W8Al (Immm)

W8Al was built from V8Al (I4/mmm) by replacing V by W.

Method
The geometry is from r2SCAN (VASP, 500 eV cutoff) under symmetry constraints. Values from the machine-learned potential SevenNet-0 follow a separate relaxation.

Computing times, on virtual CPUs of a shared Intel Xeon server
Method | k-points | One run
r2SCAN (VASP) | 12×5×5 | not given
r2SCAN (GPAW) | 12×5×5 | 7.1 min on 8 CPUs
LAK (VASP) | 12×5×5 | not given
TM (VASP) | 12×5×5 | not given
SevenNet-0 | n/a | under 1 s on 1 CPU
One run is the wall time to compute the 9-atom cell from scratch, at fixed geometry with those k-points, plus any analysis of its bands, orbitals and charges, which differs between methods.

To within 0.02 Å, the relaxed crystal has the higher symmetry I4/mmm. In a test of crystals so near a higher symmetry, about one in twenty had stopped over 1 meV per atom short of its minimum. The density of states is a broadened average over interpolated bands, and can be 20% or more from the value at the Fermi level itself.

Structure
The crystal is orthorhombic (Immm). Its primitive cell in POSCAR format:
W8Al
1.0
0 0 -3.1514
4.7535 -4.7528 -1.5757
-4.7535 -4.7528 -1.5757
Al W
1 8
Direct
0 0 0
0.3306 0 0.3388
0.6694 0 0.6612
0.3306 0.3388 0
0.6694 0.6612 0
0 0.3296 0.6704
0 0.6704 0.3296
0.3297 0.6705 0.6705
0.6703 0.3295 0.3295

Properties
Property | Method and value
Formation energy (eV/atom) | r2SCAN gives 0.023, SevenNet-0 gives −0.050
Volume per atom (Å³) | r2SCAN gives 15.82, SevenNet-0 gives 16.11
Bulk modulus (GPa) | SevenNet-0 gives 287
Density of states at E_F (states/eV per atom) | r2SCAN gives 0.54

It has no band gap in r2SCAN, and the states at the Fermi level are mainly W d.

Stability
At 0 K, SevenNet-0 finds no imaginary vibration in a supercell of 18 atoms. In r2SCAN it is unstable against its elements.